Relaxed structures: MgTi2Sn

In MgTi2Sn, one Mg atom in 8 was replaced by In, Au or Pb. All runs used one cell of 32 atoms, in which the atoms and the lattice relaxed.

MgTi2Sn (P4/mmm), relaxed in PBEsol:
{"group": "P4/mmm", "cell": {"a": 4.108, "c": 4.308}, "sites": [["Mg", "1a", 0, 0, 0], ["Sn", "1c", 0.5, 0.5, 0], ["Ti", "2e", 0, 0.5, 0.5]]}

MgTi2Sn (P4/mmm), relaxed in r2SCAN+rVV10:
{"group": "P4/mmm", "cell": {"a": 4.138, "c": 4.318}, "sites": [["Mg", "1a", 0, 0, 0], ["Sn", "1c", 0.5, 0.5, 0], ["Ti", "2e", 0, 0.5, 0.5]]}

MgTi2Sn (P4/mmm), relaxed in HSE06:
{"group": "P4/mmm", "cell": {"a": 4.157, "c": 4.292}, "sites": [["Mg", "1a", 0, 0, 0], ["Sn", "1c", 0.5, 0.5, 0], ["Ti", "2e", 0, 0.5, 0.5]]}

In substituting for Mg in MgTi2Sn (P4/mmm), 1 in 8, relaxed in r2SCAN:
{"group": "I4/mmm", "cell": {"a": 11.793, "c": 8.606}, "sites": [["In", "2a", 0, 0, 0], ["Mg", "2b", 0, 0, 0.5], ["Mg", "4c", 0, 0.5, 0], ["Mg", "8h", 0.2488, 0.2488, 0.5], ["Sn", "8i", 0, 0.2556, 0], ["Sn", "8j", 0, 0.2492, 0.5], ["Ti", "16k", 0.1254, 0.3746, 0.25], ["Ti", "16m", 0.1246, 0.1246, 0.2468]]}

In substituting for Mg in MgTi2Sn (P4/mmm), 1 in 8, relaxed in PBEsol:
{"group": "I4/mmm", "cell": {"a": 11.68, "c": 8.551}, "sites": [["In", "2a", 0, 0, 0], ["Mg", "2b", 0, 0, 0.5], ["Mg", "4c", 0, 0.5, 0], ["Mg", "8h", 0.2489, 0.2489, 0.5], ["Sn", "8i", 0, 0.2554, 0], ["Sn", "8j", 0, 0.2491, 0.5], ["Ti", "16k", 0.1254, 0.3746, 0.25], ["Ti", "16m", 0.1247, 0.1247, 0.2468]]}

In substituting for Mg in MgTi2Sn (P4/mmm), 1 in 8, relaxed in r2SCAN+rVV10:
{"group": "I4/mmm", "cell": {"a": 11.758, "c": 8.578}, "sites": [["In", "2a", 0, 0, 0], ["Mg", "2b", 0, 0, 0.5], ["Mg", "4c", 0, 0.5, 0], ["Mg", "8h", 0.2489, 0.2489, 0.5], ["Sn", "8i", 0, 0.2555, 0], ["Sn", "8j", 0, 0.2492, 0.5], ["Ti", "16k", 0.1254, 0.3746, 0.25], ["Ti", "16m", 0.1246, 0.1246, 0.247]]}

In substituting for Mg in MgTi2Sn (P4/mmm), 1 in 8, relaxed in HSE06:
{"group": "I4/mmm", "cell": {"a": 11.788, "c": 8.558}, "sites": [["In", "2a", 0, 0, 0], ["Mg", "2b", 0, 0, 0.5], ["Mg", "4c", 0, 0.5, 0], ["Mg", "8h", 0.2491, 0.2491, 0.5], ["Sn", "8i", 0, 0.255, 0], ["Sn", "8j", 0, 0.2497, 0.5], ["Ti", "16k", 0.1254, 0.3746, 0.25], ["Ti", "16m", 0.1244, 0.1244, 0.2486]]}

Au substituting for Mg in MgTi2Sn (P4/mmm), 1 in 8, relaxed in r2SCAN:
{"group": "I4/mmm", "cell": {"a": 11.746, "c": 8.597}, "sites": [["Au", "2a", 0, 0, 0], ["Mg", "2b", 0, 0, 0.5], ["Mg", "4c", 0, 0.5, 0], ["Mg", "8h", 0.2487, 0.2487, 0.5], ["Sn", "8i", 0, 0.2512, 0], ["Sn", "8j", 0, 0.2493, 0.5], ["Ti", "16k", 0.1255, 0.3745, 0.25], ["Ti", "16m", 0.1233, 0.1233, 0.2471]]}

Au substituting for Mg in MgTi2Sn (P4/mmm), 1 in 8, relaxed in PBEsol:
{"group": "I4/mmm", "cell": {"a": 11.612, "c": 8.571}, "sites": [["Au", "2a", 0, 0, 0], ["Mg", "2b", 0, 0, 0.5], ["Mg", "4c", 0, 0.5, 0], ["Mg", "8h", 0.2491, 0.2491, 0.5], ["Sn", "8i", 0, 0.2503, 0], ["Sn", "8j", 0, 0.2494, 0.5], ["Ti", "16k", 0.1255, 0.3745, 0.25], ["Ti", "16m", 0.1236, 0.1236, 0.2482]]}

Au substituting for Mg in MgTi2Sn (P4/mmm), 1 in 8, relaxed in r2SCAN+rVV10:
{"group": "I4/mmm", "cell": {"a": 11.709, "c": 8.571}, "sites": [["Au", "2a", 0, 0, 0], ["Mg", "2b", 0, 0, 0.5], ["Mg", "4c", 0, 0.5, 0], ["Mg", "8h", 0.2488, 0.2488, 0.5], ["Sn", "8i", 0, 0.251, 0], ["Sn", "8j", 0, 0.2493, 0.5], ["Ti", "16k", 0.1255, 0.3745, 0.25], ["Ti", "16m", 0.1233, 0.1233, 0.2474]]}

Au substituting for Mg in MgTi2Sn (P4/mmm), 1 in 8, relaxed in HSE06:
{"group": "I4/mmm", "cell": {"a": 11.735, "c": 8.559}, "sites": [["Au", "2a", 0, 0, 0], ["Mg", "2b", 0, 0, 0.5], ["Mg", "4c", 0, 0.5, 0], ["Mg", "8h", 0.2488, 0.2488, 0.5], ["Sn", "8i", 0, 0.2504, 0], ["Sn", "8j", 0, 0.2496, 0.5], ["Ti", "16k", 0.1252, 0.3748, 0.25], ["Ti", "16m", 0.1229, 0.1229, 0.2485]]}

Pb substituting for Mg in MgTi2Sn (P4/mmm), 1 in 8, relaxed in r2SCAN:
{"group": "I4/mmm", "cell": {"a": 11.841, "c": 8.585}, "sites": [["Mg", "2b", 0, 0, 0.5], ["Mg", "4c", 0, 0.5, 0], ["Mg", "8h", 0.2486, 0.2486, 0.5], ["Pb", "2a", 0, 0, 0], ["Sn", "8i", 0, 0.26, 0], ["Sn", "8j", 0, 0.249, 0.5], ["Ti", "16k", 0.1255, 0.3745, 0.25], ["Ti", "16m", 0.125, 0.125, 0.2469]]}

Pb substituting for Mg in MgTi2Sn (P4/mmm), 1 in 8, relaxed in PBEsol:
{"group": "I4/mmm", "cell": {"a": 11.735, "c": 8.524}, "sites": [["Mg", "2b", 0, 0, 0.5], ["Mg", "4c", 0, 0.5, 0], ["Mg", "8h", 0.2487, 0.2487, 0.5], ["Pb", "2a", 0, 0, 0], ["Sn", "8i", 0, 0.2598, 0], ["Sn", "8j", 0, 0.2489, 0.5], ["Ti", "16k", 0.1254, 0.3746, 0.25], ["Ti", "16m", 0.1253, 0.1253, 0.2465]]}

Pb substituting for Mg in MgTi2Sn (P4/mmm), 1 in 8, relaxed in r2SCAN+rVV10:
{"group": "I4/mmm", "cell": {"a": 11.808, "c": 8.555}, "sites": [["Mg", "2b", 0, 0, 0.5], ["Mg", "4c", 0, 0.5, 0], ["Mg", "8h", 0.2486, 0.2486, 0.5], ["Pb", "2a", 0, 0, 0], ["Sn", "8i", 0, 0.2599, 0], ["Sn", "8j", 0, 0.249, 0.5], ["Ti", "16k", 0.1255, 0.3745, 0.25], ["Ti", "16m", 0.125, 0.125, 0.2468]]}

Pb substituting for Mg in MgTi2Sn (P4/mmm), 1 in 8, relaxed in HSE06:
{"group": "I4/mmm", "cell": {"a": 11.827, "c": 8.548}, "sites": [["Mg", "2b", 0, 0, 0.5], ["Mg", "4c", 0, 0.5, 0], ["Mg", "8h", 0.2487, 0.2487, 0.5], ["Pb", "2a", 0, 0, 0], ["Sn", "8i", 0, 0.2593, 0], ["Sn", "8j", 0, 0.2496, 0.5], ["Ti", "16k", 0.1255, 0.3745, 0.25], ["Ti", "16m", 0.1248, 0.1248, 0.2485]]}
